Relaxed structures: GeSiO4

Films of GeSiO4 with (110) faces were cut to different thicknesses. Each has the bulk's composition, and bare surfaces. Indices refer to the conventional cell of the ordered crystal (C2221). On the tetragonal axes of the simpler crystal in which Si and Ge aren't told apart, (110) is of the type {100}. The in-plane lattice was held at the bulk's, and all atoms relaxed.

The (110) surface of GeSiO4 (C2221), 10.2 Å film, relaxed in PBE (VASP):
24
Lattice="5.0805 0 0 0 7.1134 0 0 0 21.7292" pbc="T T F"
O 1.788 2.238 7.418
O 4.427 3.219 7.481
O 3.989 0.236 7.637
O 1.41 5.023 7.552
Si 0.886 3.509 7.944
Ge 3.404 1.885 7.979
Ge 1.658 5.411 9.336
Si 4.197 7.036 9.285
O 1.093 3.717 9.608
O 3.334 5.718 9.719
O 0.673 6.812 9.716
O 3.621 1.433 9.752
O 1.727 2.162 12.01
O 4.388 3.256 12.014
O 1.44 4.99 11.977
O 3.969 0.16 12.121
Ge 3.404 1.855 12.393
Si 0.864 3.479 12.445
Ge 1.657 5.442 13.751
Si 4.175 7.065 13.786
O 1.073 3.792 14.092
O 3.651 1.466 14.177
O 0.634 6.776 14.248
O 3.274 5.795 14.311
